Relaxed structures from a DFT study of Cu on Ti's site in PbTiO3 (P4mm)

They can include metastable forms and reference structures, such as a clean host or a free molecule. Learned potentials proposed many of the starting structures, and made any amorphous part.

A periodic cell (CuO36Pb12Ti11, charge -3), relaxed in HSE06:
60
Lattice="7.6846 -3.8423 4.4826 3.8423 7.6846 -4.4826 -3.8423 7.6846 4.4826" pbc="T T T"
Pb 3.906 7.748 -4.287
O 3.828 5.718 -2.837
Ti 5.78 5.737 -2.354
O 1.925 1.925 -0.732
O 1.911 5.775 -0.692
O 5.779 5.796 -0.618
O 1.965 9.603 -0.627
Pb 7.69 3.852 0.107
Pb 0.014 7.657 0.112
Pb 3.952 7.771 0.09
Pb 7.601 7.766 0.104
Pb 3.934 11.447 0.091
Pb 0.002 11.562 0.091
Pb 0.073 3.774 0.206
Pb 3.763 3.781 0.21
O 1.911 -0.153 1.618
O -0.143 1.916 1.61
O 3.98 1.925 1.647
O 7.69 1.905 1.61
O 9.56 3.83 1.648
O 1.921 3.998 1.633
O 1.915 7.707 1.632
O -0.011 9.6 1.608
O 1.91 11.504 1.631
O 5.792 -0.002 1.677
O 5.802 3.846 1.691
O 0.005 5.807 1.672
O 3.869 5.789 1.706
O 7.666 5.765 1.652
O 5.778 7.652 1.747
O 3.807 9.602 1.731
Ti 5.77 1.918 2.149
Ti 9.607 1.919 2.08
Ti 1.942 5.793 2.146
Ti 9.591 5.782 2.116
Ti 1.898 9.611 2.11
Ti 5.77 9.615 2.079
Ti 5.768 5.746 2.158
Cu 1.898 1.898 2.439
O 1.914 9.606 3.829
O 5.741 9.586 3.838
O 5.739 -1.893 3.859
O 5.739 1.93 3.886
O -1.885 5.738 3.852
O 1.932 5.733 3.882
O 5.782 5.742 3.883
O 1.932 1.927 4.436
Pb 3.73 3.727 4.565
Pb 3.831 7.697 4.574
Pb -0.082 7.753 4.693
O 5.767 3.836 6.126
O 3.831 5.759 6.127
O 5.745 7.678 6.079
O 5.745 0.023 6.176
O 3.878 1.932 6.234
O 1.927 3.876 6.231
O 0.018 5.733 6.176
Ti 5.739 5.744 6.512
Ti 5.789 1.919 6.618
Ti 1.917 5.786 6.626

A periodic cell (CuO36Pb12Ti11, net moment 3 μB), relaxed in DD-RSH-CAM:
60
Lattice="7.6846 -3.8423 4.4826 3.8423 7.6846 -4.4826 -3.8423 7.6846 4.4826" pbc="T T T"
Pb 3.842 7.692 -4.317
O 3.838 5.759 -2.802
Ti 5.758 5.791 -2.361
O 5.784 5.786 -0.657
O 1.934 1.929 -0.594
O 1.922 5.788 -0.639
O 1.92 9.614 -0.638
Pb 0 3.843 0.16
Pb 3.841 3.834 0.158
Pb 7.672 3.855 0.156
Pb 0.003 7.682 0.157
Pb 3.83 7.661 0.156
Pb 7.673 7.687 0.203
Pb -0.004 11.516 0.159
Pb 3.826 11.546 0.18
O 1.931 -0.016 1.622
O -0.023 1.928 1.642
O 3.868 1.92 1.621
O 1.93 3.86 1.641
O 1.939 11.525 1.644
O 5.762 -0.01 1.692
O 7.674 1.914 1.688
O 9.586 3.849 1.686
O 5.77 3.857 1.695
O -0.007 5.757 1.687
O 3.851 5.777 1.685
O 7.677 5.79 1.657
O 1.92 7.68 1.668
O 5.763 7.697 1.709
O -0.002 9.607 1.698
O 3.855 9.599 1.692
Cu 1.93 1.918 1.895
Ti 9.594 1.925 2.139
Ti 1.922 5.736 2.144
Ti 9.627 5.759 2.137
Ti 1.929 9.598 2.134
Ti 5.744 1.924 2.152
Ti 5.76 5.765 2.158
Ti 5.759 9.61 2.204
O 5.725 -1.906 3.847
O 1.979 1.883 3.762
O 1.948 9.604 3.836
O 5.737 1.933 3.859
O -1.892 5.713 3.852
O 1.93 5.741 3.851
O 5.767 5.754 3.867
O 5.743 9.597 3.911
Pb 3.86 3.855 4.645
Pb 0.009 7.693 4.631
Pb 3.834 7.691 4.649
O 5.735 0.007 6.134
O 0.008 5.731 6.127
O 3.831 1.921 6.2
O 1.922 3.826 6.19
O 5.76 3.844 6.19
O 3.848 5.747 6.192
O 5.758 7.677 6.19
Ti 5.765 1.919 6.631
Ti 1.92 5.765 6.628
Ti 5.766 5.767 6.651

A periodic cell (CuO36Pb12Ti11, charge -2, net moment 1 μB), relaxed in DD-RSH-CAM:
60
Lattice="7.6846 -3.8423 4.4826 3.8423 7.6846 -4.4826 -3.8423 7.6846 4.4826" pbc="T T T"
Pb 3.875 7.721 -4.291
O 3.835 5.741 -2.825
Ti 5.781 5.748 -2.348
O 1.921 1.92 -0.725
O 1.913 5.74 -0.679
O 5.774 5.78 -0.635
O 1.951 9.605 -0.636
Pb 7.696 3.852 0.147
Pb 0.014 7.67 0.145
Pb 3.961 7.795 0.104
Pb 7.583 7.781 0.116
Pb 3.931 11.443 0.112
Pb 0.005 11.551 0.125
Pb 0.039 3.804 0.203
Pb 3.794 3.816 0.209
O 7.687 1.911 1.635
O -0.005 9.605 1.627
O 1.917 -0.077 1.678
O 5.776 0.002 1.682
O -0.075 1.916 1.674
O 3.91 1.92 1.697
O 5.78 3.84 1.692
O 9.587 3.833 1.664
O 1.918 3.918 1.683
O 0.007 5.78 1.672
O 3.857 5.76 1.712
O 7.675 5.752 1.678
O 5.768 7.649 1.719
O 1.907 7.696 1.669
O 3.806 9.603 1.709
O 1.909 11.515 1.663
Ti 5.765 9.612 2.048
Cu 1.914 1.92 2.131
Ti 5.759 1.918 2.147
Ti 9.604 1.913 2.103
Ti 1.943 5.781 2.148
Ti 9.596 5.784 2.131
Ti 1.897 9.609 2.131
Ti 5.77 5.748 2.163
O -1.897 5.775 3.848
O 1.899 9.608 3.839
O 5.749 9.597 3.785
O 5.775 -1.913 3.852
O 5.752 1.92 3.859
O 1.928 5.748 3.86
O 5.78 5.752 3.872
O 1.917 1.904 4.295
Pb 3.731 3.733 4.578
Pb 3.839 7.695 4.603
Pb -0.052 7.717 4.685
O 5.774 3.833 6.132
O 3.832 5.766 6.133
O 5.755 7.685 6.092
O 5.763 0.015 6.189
O 3.874 1.924 6.195
O 1.921 3.872 6.189
O 0.013 5.756 6.185
Ti 5.741 5.743 6.535
Ti 5.783 1.926 6.625
Ti 1.927 5.78 6.629

A periodic cell (CuO36Pb12Ti11, charge -3), relaxed in DD-RSH-CAM:
60
Lattice="7.6846 -3.8423 4.4826 3.8423 7.6846 -4.4826 -3.8423 7.6846 4.4826" pbc="T T T"
Pb 3.907 7.752 -4.279
O 3.822 5.715 -2.833
Ti 5.781 5.732 -2.357
O 1.926 1.927 -0.739
O 1.908 5.779 -0.708
O 5.779 5.79 -0.633
O 1.957 9.602 -0.637
Pb 7.694 3.849 0.121
Pb 0.008 7.658 0.131
Pb 3.956 7.773 0.12
Pb 7.602 7.768 0.129
Pb 3.937 11.447 0.114
Pb -0.004 11.564 0.102
Pb 0.073 3.771 0.225
Pb 3.764 3.778 0.239
O 1.909 -0.17 1.604
O -0.163 1.914 1.599
O 4.002 1.924 1.63
O 7.688 1.903 1.612
O 9.558 3.828 1.648
O 1.921 4.018 1.617
O 1.916 7.704 1.636
O -0.012 9.603 1.612
O 1.908 11.505 1.633
O 5.797 -0.006 1.684
O 5.811 3.851 1.698
O 0.002 5.811 1.678
O 3.873 5.795 1.712
O 7.667 5.767 1.654
O 5.781 7.645 1.74
O 3.802 9.603 1.718
Ti 5.778 1.918 2.149
Ti 9.604 1.92 2.077
Ti 1.941 5.797 2.149
Ti 9.583 5.782 2.119
Ti 1.899 9.609 2.104
Ti 5.769 9.613 2.051
Ti 5.768 5.745 2.163
Cu 1.901 1.901 2.419
O 5.732 -1.897 3.845
O -1.889 5.733 3.84
O 1.92 9.607 3.808
O 5.738 9.582 3.806
O 5.744 1.931 3.875
O 1.933 5.737 3.873
O 5.786 5.747 3.876
O 1.932 1.924 4.437
Pb 3.729 3.727 4.591
Pb 3.832 7.696 4.591
Pb -0.082 7.753 4.713
O 5.766 3.838 6.128
O 3.834 5.759 6.129
O 5.744 7.676 6.081
O 5.741 0.026 6.176
O 3.882 1.934 6.225
O 1.928 3.879 6.222
O 0.021 5.726 6.175
Ti 5.74 5.744 6.519
Ti 5.788 1.921 6.621
Ti 1.919 5.784 6.626

A periodic cell (CuO36Pb12Ti11, charge +1, net moment 2 μB), relaxed in HSE06:
60
Lattice="7.6846 -3.8423 4.4826 3.8423 7.6846 -4.4826 -3.8423 7.6846 4.4826" pbc="T T T"
O 3.863 5.769 -2.972
Ti 5.721 5.837 -2.353
O 1.95 1.918 -0.687
O 2.346 6.143 -0.696
O 2.07 9.503 -0.672
O 5.482 6.014 -0.631
O 5.18 9.079 -0.566
Pb 0.055 0.06 -0.008
Pb 0.015 3.794 0.146
Pb 0.063 7.68 0.102
Pb 7.654 7.687 0.121
Pb 0.028 11.547 0.105
Pb 3.827 11.468 0.122
Pb 3.792 3.767 0.232
Pb 7.673 3.806 0.163
Pb 3.881 7.595 0.356
O -0.019 1.92 1.536
O 9.613 3.864 1.541
O 1.885 -0.029 1.561
O 2.047 7.687 1.579
O 0.043 9.543 1.649
O 5.796 0.013 1.711
O 7.728 1.961 1.745
O 5.743 3.847 1.725
O 0.045 5.82 1.677
O 3.852 5.797 1.681
O 7.674 5.777 1.698
O 5.695 7.664 1.716
O 3.847 9.572 1.684
O 1.918 11.531 1.697
O 3.844 1.883 1.785
O 1.92 3.854 1.795
Cu 1.844 1.838 2.079
Ti 9.707 2.011 2.074
Ti 9.655 5.752 2.092
Ti 5.736 1.907 2.214
Ti 1.894 5.704 2.214
Ti 5.806 5.723 2.203
Ti 5.769 9.631 2.188
Ti 1.909 9.651 2.151
O -1.895 5.739 3.804
O 5.782 -1.869 3.85
O 5.758 1.899 3.93
O 5.776 5.73 3.921
O 1.903 5.793 3.926
O 1.913 9.603 3.869
O 5.75 9.616 3.906
Pb 3.87 3.879 4.647
Pb -0.018 7.729 4.648
Pb 3.838 7.726 4.668
O 5.795 -0.003 6.133
O 5.737 3.833 6.12
O 3.848 5.754 6.142
O 3.803 1.882 6.157
O 1.901 3.823 6.176
O -0.03 5.785 6.249
O 5.818 7.72 6.196
Ti 5.78 1.922 6.575
Ti 1.887 5.783 6.617
Ti 5.782 5.785 6.566

A periodic cell (CuO36Pb12Ti11, net moment 3 μB), relaxed in HSE06:
60
Lattice="7.6846 -3.8423 4.4826 3.8423 7.6846 -4.4826 -3.8423 7.6846 4.4826" pbc="T T T"
Pb 3.854 7.704 -4.318
O 3.843 5.75 -2.794
Ti 5.767 5.779 -2.358
O 1.927 1.924 -0.607
O 1.923 5.785 -0.628
O 5.804 5.8 -0.638
O 1.935 9.623 -0.635
Pb 0.016 3.834 0.142
Pb 7.666 3.856 0.14
Pb 0.003 7.676 0.146
Pb 3.839 7.676 0.119
Pb 0.01 11.519 0.144
Pb 3.828 3.83 0.151
Pb 7.642 7.724 0.194
Pb 3.864 11.513 0.168
O 1.931 -0.033 1.629
O 3.877 1.919 1.627
O 7.671 5.806 1.64
O 1.948 11.515 1.644
O 5.759 -0.008 1.684
O -0.029 1.928 1.653
O 7.674 1.911 1.69
O 1.931 3.867 1.65
O 5.774 3.853 1.694
O 9.584 3.851 1.686
O -0.003 5.762 1.682
O 3.851 5.779 1.679
O 1.919 7.685 1.671
O 5.759 7.704 1.702
O -0.001 9.605 1.69
O 3.859 9.595 1.687
Cu 1.934 1.914 1.958
Ti 9.596 1.923 2.136
Ti 1.926 5.744 2.147
Ti 9.618 5.768 2.126
Ti 1.931 9.594 2.137
Ti 5.747 1.923 2.154
Ti 5.754 5.766 2.151
Ti 5.758 9.61 2.214
O 1.987 1.871 3.839
O 5.708 -1.886 3.867
O 5.72 1.923 3.874
O -1.888 5.709 3.864
O 1.934 5.727 3.867
O 5.764 5.757 3.869
O 1.948 9.605 3.854
O 5.745 9.598 3.929
Pb 3.841 3.842 4.619
Pb -0.003 7.698 4.614
Pb 3.829 7.684 4.638
O 5.72 0.013 6.113
O 0.01 5.722 6.114
O 3.827 1.926 6.2
O 1.92 3.826 6.194
O 5.762 3.84 6.184
O 3.837 5.753 6.189
O 5.754 7.677 6.179
Ti 5.77 1.921 6.629
Ti 1.915 5.771 6.631
Ti 5.761 5.764 6.634

A periodic cell (CuO36Pb12Ti11, charge -1, net moment 2 μB), relaxed in HSE06:
60
Lattice="7.6846 -3.8423 4.4826 3.8423 7.6846 -4.4826 -3.8423 7.6846 4.4826" pbc="T T T"
Pb 3.873 7.719 -4.316
O 3.834 5.744 -2.809
Ti 5.759 5.785 -2.346
O 1.929 1.925 -0.682
O 1.916 5.767 -0.644
O 5.784 5.775 -0.623
O 1.936 9.61 -0.621
Pb 7.678 3.832 0.121
Pb 0.011 7.666 0.127
Pb 3.877 7.712 0.132
Pb 0 11.539 0.11
Pb 0.043 3.811 0.164
Pb 3.81 3.805 0.182
Pb 7.685 7.688 0.17
Pb 3.848 11.523 0.166
O 7.682 5.788 1.641
O 0 9.612 1.646
O 1.94 11.523 1.628
O 1.921 -0.056 1.659
O 5.765 -0.007 1.677
O -0.056 1.92 1.661
O 3.898 1.925 1.669
O 7.678 1.91 1.66
O 5.788 3.85 1.692
O 9.581 3.839 1.674
O 1.923 3.897 1.668
O -0.002 5.768 1.673
O 3.854 5.777 1.693
O 1.916 7.683 1.661
O 5.768 7.672 1.718
O 3.829 9.597 1.705
Cu 1.922 1.92 2.034
Ti 9.594 1.918 2.121
Ti 9.631 5.76 2.138
Ti 1.915 9.596 2.12
Ti 5.766 9.612 2.119
Ti 5.743 1.918 2.155
Ti 1.925 5.745 2.157
Ti 5.762 5.757 2.151
O 1.924 9.612 3.838
O 5.717 -1.883 3.864
O 5.749 1.923 3.88
O -1.876 5.723 3.858
O 1.923 5.745 3.88
O 5.777 5.756 3.872
O 5.751 9.596 3.851
O 1.93 1.917 4.187
Pb 3.803 3.801 4.606
Pb -0.031 7.733 4.65
Pb 3.825 7.703 4.603
O 5.729 0.009 6.134
O 5.767 3.836 6.149
O 0.007 5.725 6.128
O 3.834 5.757 6.15
O 5.754 7.684 6.127
O 3.859 1.93 6.205
O 1.922 3.86 6.203
Ti 5.778 1.923 6.62
Ti 1.922 5.78 6.627
Ti 5.757 5.76 6.569

A periodic cell (CuO36Pb12Ti11, charge +1, net moment 2 μB), relaxed in DD-RSH-CAM:
60
Lattice="7.6846 -3.8423 4.4826 3.8423 7.6846 -4.4826 -3.8423 7.6846 4.4826" pbc="T T T"
O 3.855 5.769 -2.958
Ti 5.705 5.879 -2.355
O 1.954 1.914 -0.705
O 2.355 6.17 -0.691
O 2.13 9.426 -0.67
O 5.458 6.068 -0.641
O 5.141 8.957 -0.535
Pb 0.063 0.076 0.004
Pb -0.01 3.804 0.138
Pb 0.039 7.679 0.128
Pb 0.011 11.562 0.123
Pb 3.836 3.795 0.215
Pb 7.682 3.808 0.174
Pb 7.699 7.653 0.192
Pb 3.793 11.579 0.182
Pb 3.831 7.544 0.434
O 1.912 -0.05 1.531
O -0.065 1.945 1.485
O 9.613 3.856 1.544
O 2.021 7.667 1.619
O 3.846 9.533 1.645
O 5.8 0.013 1.709
O 3.913 1.917 1.692
O 7.737 1.964 1.746
O 1.931 3.908 1.699
O 5.768 3.865 1.736
O 0.02 5.809 1.693
O 3.851 5.793 1.709
O 7.682 5.783 1.716
O 0.044 9.552 1.655
O 1.928 11.538 1.683
O 5.69 7.64 1.765
Cu 1.903 1.917 1.915
Ti 9.711 2.023 2.088
Ti 9.687 5.73 2.108
Ti 1.921 9.654 2.13
Ti 5.747 1.913 2.207
Ti 1.868 5.695 2.222
Ti 5.821 5.726 2.233
Ti 5.759 9.614 2.194
O 5.738 -1.857 3.827
O -1.891 5.711 3.801
O 1.954 9.625 3.831
O 5.734 1.907 3.918
O 1.891 5.742 3.93
O 5.782 5.712 3.945
O 5.73 9.603 3.899
Pb -0.005 7.739 4.644
Pb 3.864 3.877 4.671
Pb 3.843 7.732 4.685
O 5.766 -0.001 6.132
O 5.732 3.831 6.129
O 3.792 1.878 6.178
O 1.888 3.813 6.197
O 3.847 5.75 6.153
O -0.028 5.761 6.204
O 5.816 7.724 6.199
Ti 5.772 1.914 6.584
Ti 1.889 5.784 6.607
Ti 5.786 5.784 6.559

A periodic cell (CuO36Pb12Ti11, net moment 3 μB), relaxed in DD-RSH-CAM:
60
Lattice="7.6846 -3.8423 4.4826 3.8423 7.6846 -4.4826 -3.8423 7.6846 4.4826" pbc="T T T"
Pb 3.875 7.715 -4.313
O 3.839 5.759 -2.81
Ti 5.776 5.81 -2.354
O 1.936 1.939 -0.698
O 1.944 5.819 -0.664
O 5.843 5.868 -0.64
O 1.93 9.593 -0.633
Pb 7.656 3.848 0.141
Pb 0.02 7.673 0.131
Pb 0.014 11.557 0.142
Pb 0.023 3.812 0.156
Pb 3.82 3.791 0.164
Pb 3.833 7.66 0.179
Pb 3.836 11.554 0.163
Pb 7.632 7.713 0.364
O 1.927 -0.066 1.594
O 3.927 1.924 1.596
O 1.941 3.912 1.638
O 1.933 7.688 1.62
O -0.003 9.597 1.641
O 1.933 11.527 1.638
O 5.771 -0.014 1.673
O -0.069 1.937 1.652
O 7.669 1.917 1.688
O 5.778 3.857 1.715
O 9.57 3.854 1.669
O -0.008 5.769 1.676
O 3.859 5.803 1.664
O 7.662 5.807 1.652
O 3.854 9.594 1.693
O 5.785 7.68 1.759
Cu 1.933 1.924 1.972
Ti 9.593 1.929 2.11
Ti 1.918 5.736 2.136
Ti 9.636 5.739 2.14
Ti 1.925 9.61 2.1
Ti 5.734 1.902 2.168
Ti 5.733 5.734 2.175
Ti 5.739 9.628 2.191
O -1.87 5.717 3.84
O 1.943 5.74 3.843
O 1.941 9.604 3.803
O 5.683 -1.85 3.856
O 5.667 1.868 3.882
O 5.718 5.706 3.885
O 5.721 9.618 3.9
O 2.166 1.683 4.086
Pb -0.015 7.727 4.625
Pb 3.808 7.712 4.627
Pb 3.83 3.857 4.68
O 5.711 0.011 6.125
O 5.734 3.832 6.141
O 0.014 5.731 6.121
O 3.827 5.74 6.144
O 5.753 7.685 6.148
O 3.838 1.898 6.235
O 1.921 3.837 6.212
Ti 5.783 1.937 6.618
Ti 1.896 5.785 6.631
Ti 5.765 5.781 6.567

A periodic cell (CuO36Pb12Ti11, charge -1, net moment 2 μB), relaxed in DD-RSH-CAM:
60
Lattice="7.6846 -3.8423 4.4826 3.8423 7.6846 -4.4826 -3.8423 7.6846 4.4826" pbc="T T T"
Pb 3.87 7.714 -4.301
O 3.831 5.741 -2.808
Ti 5.758 5.777 -2.343
O 1.93 1.923 -0.685
O 1.913 5.771 -0.657
O 5.782 5.774 -0.633
O 1.933 9.607 -0.633
Pb 7.678 3.835 0.137
Pb 0.011 7.668 0.139
Pb -0.003 11.538 0.123
Pb 0.046 3.815 0.178
Pb 3.812 3.811 0.199
Pb 3.866 7.695 0.155
Pb 7.696 7.671 0.194
Pb 3.833 11.544 0.187
O 7.679 5.786 1.644
O -0.001 9.61 1.65
O 1.936 11.522 1.629
O 1.92 -0.074 1.65
O 5.771 -0.007 1.68
O -0.074 1.919 1.654
O 3.92 1.925 1.661
O 7.682 1.908 1.655
O 9.58 3.834 1.675
O 1.924 3.916 1.659
O 5.789 3.852 1.697
O -0.006 5.773 1.676
O 3.855 5.777 1.697
O 1.914 7.687 1.658
O 5.766 7.673 1.713
O 3.831 9.598 1.696
Cu 1.919 1.921 2.03
Ti 9.596 1.917 2.122
Ti 9.621 5.757 2.138
Ti 1.916 9.598 2.113
Ti 5.766 9.61 2.116
Ti 5.754 1.919 2.159
Ti 1.924 5.754 2.154
Ti 5.762 5.759 2.15
O 5.719 -1.888 3.843
O -1.882 5.723 3.839
O 1.931 9.61 3.818
O 5.749 9.596 3.834
O 5.752 1.924 3.872
O 1.926 5.75 3.865
O 5.777 5.756 3.86
O 1.93 1.915 4.179
Pb 3.816 3.816 4.631
Pb 3.828 7.698 4.617
Pb -0.033 7.731 4.665
O 5.733 0.007 6.138
O 5.769 3.843 6.149
O 0.007 5.729 6.135
O 5.754 7.682 6.13
O 3.856 1.929 6.197
O 1.922 3.855 6.193
O 3.839 5.759 6.153
Ti 5.774 1.925 6.616
Ti 1.923 5.775 6.619
Ti 5.76 5.763 6.578

A periodic cell (CuO36Pb12Ti11, atomic moments summing to 2.8 μB), relaxed in r2SCAN:
60
Lattice="7.6846 -3.8423 4.4826 3.8423 7.6846 -4.4826 -3.8423 7.6846 4.4826" pbc="T T T"
Pb 3.862 7.723 -4.342
O 3.844 5.768 -2.805
Ti 5.775 5.794 -2.365
O 1.938 1.936 -0.647
O 1.925 5.757 -0.597
O 5.821 5.843 -0.604
O 1.912 9.617 -0.593
Pb 0.031 3.801 0.135
Pb 3.797 3.802 0.139
Pb 7.663 3.862 0.109
Pb 0.022 7.676 0.105
Pb 3.864 7.691 0.071
Pb 0.008 11.547 0.104
Pb 3.841 11.549 0.105
Pb 7.612 7.733 0.18
O 1.93 -0.016 1.632
O 3.868 1.916 1.646
O 5.762 -0.003 1.676
O -0.011 1.921 1.711
O 7.673 1.912 1.694
O 5.77 3.845 1.719
O 1.942 3.85 1.713
O 9.574 3.851 1.688
O 0.002 5.753 1.679
O 3.85 5.782 1.687
O 7.665 5.795 1.656
O 1.909 7.689 1.669
O 5.761 7.693 1.727
O 0.004 9.602 1.653
O 3.852 9.598 1.671
O 1.936 11.532 1.651
Cu 1.945 1.902 2.049
Ti 9.595 1.919 2.129
Ti 1.927 5.751 2.147
Ti 9.618 5.759 2.13
Ti 1.92 9.61 2.117
Ti 5.746 1.906 2.16
Ti 5.742 5.751 2.163
Ti 5.745 9.624 2.183
O 5.732 -1.886 3.894
O 5.698 1.875 3.92
O -1.89 5.739 3.891
O 1.926 5.759 3.902
O 5.756 5.758 3.92
O 1.926 9.612 3.875
O 5.738 9.624 3.939
O 2.124 1.719 3.955
Pb 3.812 3.811 4.554
Pb -0.021 7.725 4.58
Pb 3.821 7.696 4.586
O 5.732 0.005 6.137
O 0.007 5.741 6.128
O 5.758 7.69 6.147
O 3.832 1.912 6.206
O 1.917 3.833 6.172
O 5.758 3.828 6.158
O 3.83 5.757 6.165
Ti 5.777 1.93 6.61
Ti 1.918 5.778 6.613
Ti 5.758 5.768 6.561
